Relaxed structures: In3Al3N4As2

Biaxial strain was applied to In3Al3N4As2 in the (0001) plane. Positive strain is tensile. Indices refer to the conventional cell of the ordered crystal (P3m1). The atoms and the rest of the lattice relaxed, so that the only stress is the imposed one.

In3Al3N4As2 (P3m1), -1.5% biaxial strain in the (0001) plane, relaxed in r2SCAN (VASP):
{"group": "P3m1", "cell": {"a": 3.567, "c": 17.913}, "sites": [["Al", "1a", 0, 0, 0.1672], ["Al", "1a", 0, 0, 0.8732], ["Al", "1c", "2/3", "1/3", 0.6769], ["As", "1a", 0, 0, 0.6165], ["As", "1c", "2/3", "1/3", 0.8115], ["In", "1a", 0, 0, 0.4695], ["In", "1c", "2/3", "1/3", 0.0178], ["In", "1c", "2/3", "1/3", 0.3091], ["N", "1a", 0, 0, 0.2709], ["N", "1a", 0, 0, 0.9773], ["N", "1c", "2/3", "1/3", 0.1397], ["N", "1c", "2/3", "1/3", 0.4304]]}

In3Al3N4As2 (P3m1), -1.5% biaxial strain in the (0001) plane, relaxed in PBEsol (VASP):
{"group": "P3m1", "cell": {"a": 3.551, "c": 18.01}, "sites": [["Al", "1a", 0, 0, 0.1671], ["Al", "1a", 0, 0, 0.8752], ["Al", "1c", "2/3", "1/3", 0.6771], ["As", "1a", 0, 0, 0.6144], ["As", "1c", "2/3", "1/3", 0.8114], ["In", "1a", 0, 0, 0.4677], ["In", "1c", "2/3", "1/3", 0.0193], ["In", "1c", "2/3", "1/3", 0.3088], ["N", "1a", 0, 0, 0.2708], ["N", "1a", 0, 0, 0.9787], ["N", "1c", "2/3", "1/3", 0.1401], ["N", "1c", "2/3", "1/3", 0.4294]]}

In3Al3N4As2 (P3m1), -0.75% biaxial strain in the (0001) plane, relaxed in r2SCAN (VASP):
{"group": "P3m1", "cell": {"a": 3.594, "c": 17.821}, "sites": [["Al", "1a", 0, 0, 0.1671], ["Al", "1a", 0, 0, 0.873], ["Al", "1c", "2/3", "1/3", 0.6764], ["As", "1a", 0, 0, 0.6169], ["As", "1c", "2/3", "1/3", 0.8121], ["In", "1a", 0, 0, 0.4691], ["In", "1c", "2/3", "1/3", 0.0174], ["In", "1c", "2/3", "1/3", 0.3086], ["N", "1a", 0, 0, 0.2713], ["N", "1a", 0, 0, 0.9778], ["N", "1c", "2/3", "1/3", 0.1399], ["N", "1c", "2/3", "1/3", 0.4305]]}

In3Al3N4As2 (P3m1), -0.75% biaxial strain in the (0001) plane, relaxed in PBEsol (VASP):
{"group": "P3m1", "cell": {"a": 3.578, "c": 17.912}, "sites": [["Al", "1a", 0, 0, 0.167], ["Al", "1a", 0, 0, 0.875], ["Al", "1c", "2/3", "1/3", 0.6767], ["As", "1a", 0, 0, 0.6147], ["As", "1c", "2/3", "1/3", 0.8118], ["In", "1a", 0, 0, 0.4672], ["In", "1c", "2/3", "1/3", 0.0189], ["In", "1c", "2/3", "1/3", 0.3082], ["N", "1a", 0, 0, 0.2713], ["N", "1a", 0, 0, 0.9792], ["N", "1c", "2/3", "1/3", 0.1404], ["N", "1c", "2/3", "1/3", 0.4296]]}

In3Al3N4As2 (P3m1), +0.75% biaxial strain in the (0001) plane, relaxed in r2SCAN (VASP):
{"group": "P3m1", "cell": {"a": 3.648, "c": 17.648}, "sites": [["Al", "1a", 0, 0, 0.1669], ["Al", "1a", 0, 0, 0.8728], ["Al", "1c", "2/3", "1/3", 0.6755], ["As", "1a", 0, 0, 0.6175], ["As", "1c", "2/3", "1/3", 0.8132], ["In", "1a", 0, 0, 0.4677], ["In", "1c", "2/3", "1/3", 0.0168], ["In", "1c", "2/3", "1/3", 0.3075], ["N", "1a", 0, 0, 0.272], ["N", "1a", 0, 0, 0.9789], ["N", "1c", "2/3", "1/3", 0.1405], ["N", "1c", "2/3", "1/3", 0.4307]]}

In3Al3N4As2 (P3m1), +0.75% biaxial strain in the (0001) plane, relaxed in PBEsol (VASP):
{"group": "P3m1", "cell": {"a": 3.632, "c": 17.711}, "sites": [["Al", "1a", 0, 0, 0.1667], ["Al", "1a", 0, 0, 0.8745], ["Al", "1c", "2/3", "1/3", 0.6758], ["As", "1a", 0, 0, 0.6155], ["As", "1c", "2/3", "1/3", 0.8128], ["In", "1a", 0, 0, 0.4661], ["In", "1c", "2/3", "1/3", 0.0181], ["In", "1c", "2/3", "1/3", 0.3071], ["N", "1a", 0, 0, 0.2721], ["N", "1a", 0, 0, 0.9803], ["N", "1c", "2/3", "1/3", 0.141], ["N", "1c", "2/3", "1/3", 0.4299]]}

In3Al3N4As2 (P3m1), +1.5% biaxial strain in the (0001) plane, relaxed in r2SCAN (VASP):
{"group": "P3m1", "cell": {"a": 3.676, "c": 17.556}, "sites": [["Al", "1a", 0, 0, 0.1668], ["Al", "1a", 0, 0, 0.8727], ["Al", "1c", "2/3", "1/3", 0.6751], ["As", "1a", 0, 0, 0.6178], ["As", "1c", "2/3", "1/3", 0.8137], ["In", "1a", 0, 0, 0.467], ["In", "1c", "2/3", "1/3", 0.0165], ["In", "1c", "2/3", "1/3", 0.3068], ["N", "1a", 0, 0, 0.2724], ["N", "1a", 0, 0, 0.9795], ["N", "1c", "2/3", "1/3", 0.1408], ["N", "1c", "2/3", "1/3", 0.4307]]}

In3Al3N4As2 (P3m1), +1.5% biaxial strain in the (0001) plane, relaxed in PBEsol (VASP):
{"group": "P3m1", "cell": {"a": 3.659, "c": 17.61}, "sites": [["Al", "1a", 0, 0, 0.1666], ["Al", "1a", 0, 0, 0.8744], ["Al", "1c", "2/3", "1/3", 0.6753], ["As", "1a", 0, 0, 0.6159], ["As", "1c", "2/3", "1/3", 0.8134], ["In", "1a", 0, 0, 0.4656], ["In", "1c", "2/3", "1/3", 0.0177], ["In", "1c", "2/3", "1/3", 0.3065], ["N", "1a", 0, 0, 0.2725], ["N", "1a", 0, 0, 0.981], ["N", "1c", "2/3", "1/3", 0.1413], ["N", "1c", "2/3", "1/3", 0.43]]}

In3Al3N4As2 (P3m1), +1.5% biaxial strain in the (0001) plane, other dimensions held, relaxed in r2SCAN (VASP):
{"group": "P3m1", "cell": {"a": 3.676, "c": 17.745}, "sites": [["Al", "1a", 0, 0, 0.1671], ["Al", "1a", 0, 0, 0.8729], ["Al", "1c", "2/3", "1/3", 0.6755], ["As", "1a", 0, 0, 0.6179], ["As", "1c", "2/3", "1/3", 0.8135], ["In", "1a", 0, 0, 0.4675], ["In", "1c", "2/3", "1/3", 0.0168], ["In", "1c", "2/3", "1/3", 0.3073], ["N", "1a", 0, 0, 0.2719], ["N", "1a", 0, 0, 0.9788], ["N", "1c", "2/3", "1/3", 0.1403], ["N", "1c", "2/3", "1/3", 0.4305]]}

In3Al3N4As2 (P3m1), +1.5% biaxial strain in the (0001) plane, other dimensions held, relaxed in PBEsol (VASP):
{"group": "P3m1", "cell": {"a": 3.659, "c": 17.813}, "sites": [["Al", "1a", 0, 0, 0.1669], ["Al", "1a", 0, 0, 0.8746], ["Al", "1c", "2/3", "1/3", 0.6757], ["As", "1a", 0, 0, 0.6159], ["As", "1c", "2/3", "1/3", 0.8132], ["In", "1a", 0, 0, 0.4659], ["In", "1c", "2/3", "1/3", 0.0181], ["In", "1c", "2/3", "1/3", 0.307], ["N", "1a", 0, 0, 0.272], ["N", "1a", 0, 0, 0.9802], ["N", "1c", "2/3", "1/3", 0.1408], ["N", "1c", "2/3", "1/3", 0.4297]]}
